Relaxed structures: MnCo2Ge

In MnCo2Ge, one Mn atom in 8 was replaced by Ni or Zn. All runs used one cell of 32 atoms, in which the atoms and the lattice relaxed.

Ni substituting for Mn in MnCo2Ge (Fm-3m), 1 in 8, spin-polarized, relaxed in r2SCAN (our DFT code):
{"group": "Fm-3m", "cell": {"a": 11.364}, "sites": [["Co", "32f", 0.1232, 0.1232, 0.1232], ["Co", "32f", 0.1252, 0.1252, 0.3748], ["Ge", "8c", 0.25, 0.25, 0.25], ["Ge", "24e", 0, 0, 0.251], ["Mn", "4b", 0, 0, 0.5], ["Mn", "24d", 0, 0.25, 0.25], ["Ni", "4a", 0, 0, 0]]}

Ni substituting for Mn in MnCo2Ge (Fm-3m), 1 in 8, spin-polarized, relaxed in PBEsol (Quantum ESPRESSO):
{"group": "Fm-3m", "cell": {"a": 11.288}, "sites": [["Co", "32f", 0.1235, 0.1235, 0.1235], ["Co", "32f", 0.1251, 0.1251, 0.3749], ["Ge", "8c", 0.25, 0.25, 0.25], ["Ge", "24e", 0, 0, 0.2509], ["Mn", "4b", 0, 0, 0.5], ["Mn", "24d", 0, 0.25, 0.25], ["Ni", "4a", 0, 0, 0]]}

Ni substituting for Mn in MnCo2Ge (Fm-3m), 1 in 8, spin-polarized, relaxed in LDA (our DFT code):
{"group": "Fm-3m", "cell": {"a": 11.173}, "sites": [["Co", "32f", 0.1244, 0.1244, 0.1244], ["Co", "32f", 0.1249, 0.1249, 0.3751], ["Ge", "8c", 0.25, 0.25, 0.25], ["Ge", "24e", 0, 0, 0.2496], ["Mn", "4b", 0, 0, 0.5], ["Mn", "24d", 0, 0.25, 0.25], ["Ni", "4a", 0, 0, 0]]}

Ni substituting for Mn in MnCo2Ge (Fm-3m), 1 in 8, spin-polarized, relaxed in r2SCAN+rVV10 (our DFT code):
{"group": "Fm-3m", "cell": {"a": 11.329}, "sites": [["Co", "32f", 0.1232, 0.1232, 0.1232], ["Co", "32f", 0.1252, 0.1252, 0.3748], ["Ge", "8c", 0.25, 0.25, 0.25], ["Ge", "24e", 0, 0, 0.2511], ["Mn", "4b", 0, 0, 0.5], ["Mn", "24d", 0, 0.25, 0.25], ["Ni", "4a", 0, 0, 0]]}

Zn substituting for Mn in MnCo2Ge (Fm-3m), 1 in 8, spin-polarized, relaxed in r2SCAN (our DFT code):
{"group": "Fm-3m", "cell": {"a": 11.372}, "sites": [["Co", "32f", 0.1251, 0.1251, 0.3749], ["Co", "32f", 0.1256, 0.1256, 0.1256], ["Ge", "8c", 0.25, 0.25, 0.25], ["Ge", "24e", 0, 0, 0.2506], ["Mn", "4b", 0, 0, 0.5], ["Mn", "24d", 0, 0.25, 0.25], ["Zn", "4a", 0, 0, 0]]}

Zn substituting for Mn in MnCo2Ge (Fm-3m), 1 in 8, spin-polarized, relaxed in PBEsol (Quantum ESPRESSO):
{"group": "Fm-3m", "cell": {"a": 11.291}, "sites": [["Co", "32f", 0.1251, 0.1251, 0.3749], ["Co", "32f", 0.1257, 0.1257, 0.1257], ["Ge", "8c", 0.25, 0.25, 0.25], ["Ge", "24e", 0, 0, 0.251], ["Mn", "4b", 0, 0, 0.5], ["Mn", "24d", 0, 0.25, 0.25], ["Zn", "4a", 0, 0, 0]]}

Zn substituting for Mn in MnCo2Ge (Fm-3m), 1 in 8, spin-polarized, relaxed in LDA (our DFT code):
{"group": "Fm-3m", "cell": {"a": 11.188}, "sites": [["Co", "32f", 0.125, 0.125, 0.375], ["Co", "32f", 0.1257, 0.1257, 0.1257], ["Ge", "8c", 0.25, 0.25, 0.25], ["Ge", "24e", 0, 0, 0.251], ["Mn", "4b", 0, 0, 0.5], ["Mn", "24d", 0, 0.25, 0.25], ["Zn", "4a", 0, 0, 0]]}

Zn substituting for Mn in MnCo2Ge (Fm-3m), 1 in 8, spin-polarized, relaxed in r2SCAN+rVV10 (our DFT code):
{"group": "Fm-3m", "cell": {"a": 11.336}, "sites": [["Co", "32f", 0.1251, 0.1251, 0.3749], ["Co", "32f", 0.1256, 0.1256, 0.1256], ["Ge", "8c", 0.25, 0.25, 0.25], ["Ge", "24e", 0, 0, 0.2505], ["Mn", "4b", 0, 0, 0.5], ["Mn", "24d", 0, 0.25, 0.25], ["Zn", "4a", 0, 0, 0]]}
